Relaxed structures: In7Ga

A uniaxial stress strained In7Ga along [100]. Positive strain is tensile. Indices refer to the conventional cell of the ordered crystal (C2/m). On the cubic axes of the simpler crystal in which Ga and In aren't told apart, [100] is of the type <110>. The atoms and the rest of the lattice relaxed, so that the only stress is the imposed one.

In7Ga (Cmmm), -0.75% uniaxial strain along [100], relaxed in PBE (VASP):
{"group": "Cmmm", "cell": {"a": 6.422, "b": 9.765, "c": 6.723}, "sites": [["Ga", "2d", 0, 0, 0.5], ["In", "2a", 0, 0, 0], ["In", "2b", 0, 0.5, 0], ["In", "2c", 0, 0.5, 0.5], ["In", "8m", 0.25, 0.25, 0.256]]}

In7Ga (Cmmm), +0.75% uniaxial strain along [100], relaxed in PBE (VASP):
{"group": "C2/m", "cell": {"a": 6.519, "b": 9.753, "c": 6.664, "beta": 90.01}, "sites": [["Ga", "2c", 0, 0, 0.5], ["In", "2a", 0, 0, 0], ["In", "2b", 0, 0.5, 0], ["In", "2d", 0, 0.5, 0.5], ["In", "8j", 0.249, 0.2498, 0.7448]]}

In7Ga (Cmmm), +1.5% uniaxial strain along [100], relaxed in PBE (VASP):
{"group": "C2/m", "cell": {"a": 6.568, "b": 9.827, "c": 6.559, "beta": 90.02}, "sites": [["Ga", "2c", 0, 0, 0.5], ["In", "2a", 0, 0, 0], ["In", "2b", 0, 0.5, 0], ["In", "2d", 0, 0.5, 0.5], ["In", "8j", 0.2495, 0.2499, 0.7454]]}

In7Ga (Cmmm), +1.5% uniaxial strain along [100], other dimensions held, relaxed in PBE (VASP):
{"group": "C2/m", "cell": {"a": 6.568, "b": 9.751, "c": 6.705, "beta": 90.0}, "sites": [["Ga", "2c", 0, 0, 0.5], ["In", "2a", 0, 0, 0], ["In", "2b", 0, 0.5, 0], ["In", "2d", 0, 0.5, 0.5], ["In", "8j", 0.2471, 0.2495, 0.7447]]}
